HfTiMnAu (P4mm)

This crystal was derived from HfTiMnRh (P4mm) by replacing Rh by Ni, then replacing Ni by Au.

How was it computed?
The geometry is from r2SCAN (our DFT code, 500 eV cutoff) under symmetry constraints. Values from the hybrid HSE06 (our DFT code), PBEsol (our DFT code) and the machine-learned potential PET-OMat-S follow a separate relaxation.

Computing times, on virtual CPUs of a shared AMD EPYC server
Method | k-points | One run
r2SCAN (our DFT code) | 12×12×6 | 49 s on 1 CPU
r2SCAN (VASP) | 12×12×6 | not given
PBEsol (our DFT code) | 12×12×6 | 41 s on 1 CPU
r2SCAN+rVV10 (our DFT code) | 12×12×6 | 90 s on 1 CPU
OFR2 (VASP) | 12×12×6 | not given
HSE03 (our DFT code) | 10×10×5 | 42 s on 4 CPUs
HSE06 (our DFT code) | 10×10×5 | 45 s on 4 CPUs
PET-OMat-S | n/a | under 1 s on 1 CPU
One run is the wall time to compute the 4-atom cell from scratch, at fixed geometry with those k-points, plus any analysis of its bands, orbitals and charges, which differs between methods.

The properties listed below are for a state with no moment on Mn. The formation energy's elemental references include antiferromagnetic fcc Mn. The Fermi velocity is from interpolated bands, which at times puts it 10 to 20% too low. HSE06 tends to make a metal's bands too wide and its moments too large, so a GGA is often nearer to measurement. The density of states is a broadened average over interpolated bands, and can be 20% or more from the value at the Fermi level itself.

What does the calculation predict?
Property | r2SCAN | HSE06 | PBEsol | PET-OMat-S
Formation energy (eV/atom) | −0.292 | 0.000 | −0.382 | −0.395
Volume per atom (Å³) | 16.17 | 16.26 | 15.79 | 16.38
Bulk modulus (GPa) | n/a | n/a | 170 | 148
Density of states at E_F (states/eV per atom) | 0.75 | 0.58 | 0.80 | n/a
Shear modulus (GPa) | n/a | n/a | 45 | 41
Debye temperature from elasticity (K) | n/a | n/a | 254 | 243
Highest phonon at Γ (cm⁻¹) | 299 | 309 | 297 | 286
Mean Fermi velocity (10⁵ m/s) | 3.4 | 3.8 | 3.4 | n/a

It has no band gap in r2SCAN. It has none in HSE03 or HSE06 either.

What is known of its stability?
At 0 K, r2SCAN finds no imaginary vibration at the zone centre.

Where are the atoms?
The crystal is tetragonal (P4mm). Its primitive cell in extended XYZ format, in Å:
4
Lattice="3.0901 0 0 0 3.0901 0 0 0 6.7756" pbc="T T T"
Ti 0 0 3.095
Mn 1.545 1.545 1.748
Au 1.545 1.545 4.858
Hf 0 0 0.142